Trigonal Sc2Ga2AlN5 from first principles

Sc2Ga2AlN5 was built from Sc2In2AlN5 (R3m; itself made from ScN by substitution) by replacing In by Ga.

VASP relaxed the cell in PBEsol, with PBE PAW potentials (N, Al, Sc_sv, Ga_d), a 520 eV cutoff, Gaussian smearing of 0.1 eV. A copy was also relaxed with the machine-learned potential MACE-MPA-0.

Computing times, on virtual CPUs of a shared server
Method | k-points | One run
PBEsol (VASP) | 10×10×10 | 3.6 min on 2 CPUs
MACE-MPA-0 | n/a | under 1 s on 1 CPU
One run is the wall time to compute the 10-atom cell from scratch, at fixed geometry with those k-points, plus any analysis of its bands, orbitals and charges, which differs between methods.

In PBEsol, the valence edge lies off the points of symmetry and was only roughly located, which at times puts the hole mass 10% or more off.

Property | Method and value
Band gap (eV) | PBEsol gives 1.29
Formation energy (eV/atom) | PBEsol gives −1.134, MACE-MPA-0 gives −1.017
Volume per atom (Å³) | PBEsol gives 9.92, MACE-MPA-0 gives 10.18
Bulk modulus (GPa) | MACE-MPA-0 gives 215
Harmonic-mean electron mass (m_e) | PBEsol gives 0.480
Harmonic-mean hole mass (m_e) | PBEsol gives 0.67

In PBEsol the gap is indirect; the valence edge is mainly N p; the conduction edge is mainly Sc d.

At 0 K, MACE-MPA-0 finds no imaginary vibration in a supercell of 40 atoms.

The crystal is trigonal (R3m). Its primitive cell in extended XYZ format, in Å:
10
Lattice="1.5287 2.6477 0 -1.5287 2.6477 0 0 -1.7652 12.2528" pbc="T T T"
N 0 0 11.069
N 0 3.53 8.483
N 0 1.765 6.063
N 0 0 3.803
N 0 3.53 1.196
Al 0 3.53 4.933
Sc 0 1.765 9.783
Sc 0 1.765 2.491
Ga 0 0 0.012
Ga 0 0 7.306

Sc has 6 N at 2.18 to 2.20 Å; Al has 6 N at 2.10 Å; Ga has 6 N at 2.12 to 2.16 Å.